Relaxed structures: SrPd4Ag

In SrPd4Ag, a fraction x of the Pd atoms was replaced by Pt. Every composition used one cell of 6 atoms with 4 of these sites, and the atoms and the lattice relaxed.

SrPd4Ag (F-43m), relaxed in GAM (VASP):
{"group": "F-43m", "cell": {"a": 7.851}, "sites": [["Ag", "4c", 0.25, 0.25, 0.25], ["Pd", "16e", 0.1245, 0.1245, 0.6245], ["Sr", "4a", 0, 0, 0]]}

SrPd4Ag (F-43m), relaxed in HISS (our DFT code):
{"group": "F-43m", "cell": {"a": 7.656}, "sites": [["Ag", "4c", 0.25, 0.25, 0.25], ["Pd", "16e", 0.1245, 0.1245, 0.6245], ["Sr", "4a", 0, 0, 0]]}

SrPd3PtAg (R3m), relaxed in PBEsol (our DFT code):
{"group": "R3m", "cell": {"a": 5.345, "c": 13.033}, "sites": [["Ag", "3a", 0, 0, 0.7494], ["Pd", "9b", 0.1673, 0.3346, 0.2084], ["Pt", "3a", 0, 0, 0.3753], ["Sr", "3a", 0, 0, 0.0002]]}

SrPd3PtAg (R3m), relaxed in r2SCAN+SOC (our DFT code):
{"group": "R3m", "cell": {"a": 5.403, "c": 13.121}, "sites": [["Ag", "3a", 0, 0, 0.749], ["Pd", "9b", 0.1673, 0.3347, 0.2085], ["Pt", "3a", 0, 0, 0.3754], ["Sr", "3a", 0, 0, 0.0001]]}

SrPd3PtAg (R3m), relaxed in HSE06 (our DFT code):
{"group": "R3m", "cell": {"a": 5.438, "c": 13.058}, "sites": [["Ag", "3a", 0, 0, 0.2529], ["Pd", "9b", 0.0014, 0.5007, 0.1244], ["Pt", "3a", 0, 0, 0.6238], ["Sr", "3a", 0, 0, 0.0002]]}

SrPd2Pt2Ag (Imm2), relaxed in GAM (VASP):
{"group": "Imm2", "cell": {"a": 5.474, "b": 5.569, "c": 7.828}, "sites": [["Ag", "2b", 0, 0.5, 0.2482], ["Pd", "4d", 0, 0.2489, 0.6252], ["Pt", "4c", 0.2499, 0, 0.3756], ["Sr", "2a", 0, 0, 0.0001]]}

SrPd2Pt2Ag (Imm2), relaxed in r2SCAN+SOC (our DFT code):
{"group": "Imm2", "cell": {"a": 5.35, "b": 5.418, "c": 7.632}, "sites": [["Ag", "2b", 0, 0.5, 0.2481], ["Pd", "4d", 0, 0.2488, 0.6251], ["Pt", "4c", 0.2496, 0, 0.3757], ["Sr", "2a", 0, 0, 0.0002]]}

SrPd2Pt2Ag (Imm2), relaxed in HSE06 (our DFT code):
{"group": "Imm2", "cell": {"a": 5.339, "b": 5.474, "c": 7.612}, "sites": [["Ag", "2b", 0, 0.5, 0.2441], ["Pd", "4d", 0, 0.2491, 0.6261], ["Pt", "4c", 0.2495, 0, 0.3771], ["Sr", "2a", 0, 0, 0.9994]]}

SrPd2Pt2Ag (Imm2), relaxed in HISS (our DFT code):
{"group": "Imm2", "cell": {"a": 5.324, "b": 5.492, "c": 7.594}, "sites": [["Ag", "2b", 0, 0.5, 0.2422], ["Pd", "4d", 0, 0.2492, 0.6266], ["Pt", "4c", 0.2495, 0, 0.3778], ["Sr", "2a", 0, 0, 0.9991]]}

SrPdPt3Ag (R3m), relaxed in PBEsol (our DFT code):
{"group": "R3m", "cell": {"a": 5.336, "c": 13.144}, "sites": [["Ag", "3a", 0, 0, 0.2495], ["Pd", "3a", 0, 0, 0.6246], ["Pt", "9b", 0.0006, 0.5003, 0.1253], ["Sr", "3a", 0, 0, 0.0001]]}

SrPdPt3Ag (R3m), relaxed in r2SCAN+SOC (our DFT code):
{"group": "R3m", "cell": {"a": 5.371, "c": 13.291}, "sites": [["Ag", "3a", 0, 0, 0.2492], ["Pd", "3a", 0, 0, 0.6247], ["Pt", "9b", 0.0006, 0.5003, 0.1254], ["Sr", "3a", 0, 0, 0]]}

SrPdPt3Ag (R3m), relaxed in HSE06 (our DFT code):
{"group": "R3m", "cell": {"a": 5.367, "c": 13.344}, "sites": [["Ag", "3a", 0, 0, 0.2479], ["Pd", "3a", 0, 0, 0.625], ["Pt", "9b", 0.0009, 0.5004, 0.1257], ["Sr", "3a", 0, 0, 0.9999]]}

SrPt4Ag (F-43m), relaxed in r2SCAN+SOC (our DFT code):
{"group": "F-43m", "cell": {"a": 7.623}, "sites": [["Ag", "4c", 0.25, 0.25, 0.25], ["Pt", "16e", 0.1247, 0.1247, 0.6247], ["Sr", "4a", 0, 0, 0]]}

SrPt4Ag (F-43m), relaxed in HSE06 (our DFT code):
{"group": "F-43m", "cell": {"a": 7.624}, "sites": [["Ag", "4c", 0.25, 0.25, 0.25], ["Pt", "16e", 0.1247, 0.1247, 0.6247], ["Sr", "4a", 0, 0, 0]]}

SrPt4Ag (F-43m), relaxed in HISS (our DFT code):
{"group": "F-43m", "cell": {"a": 7.609}, "sites": [["Ag", "4c", 0.25, 0.25, 0.25], ["Pt", "16e", 0.1246, 0.1246, 0.6246], ["Sr", "4a", 0, 0, 0]]}
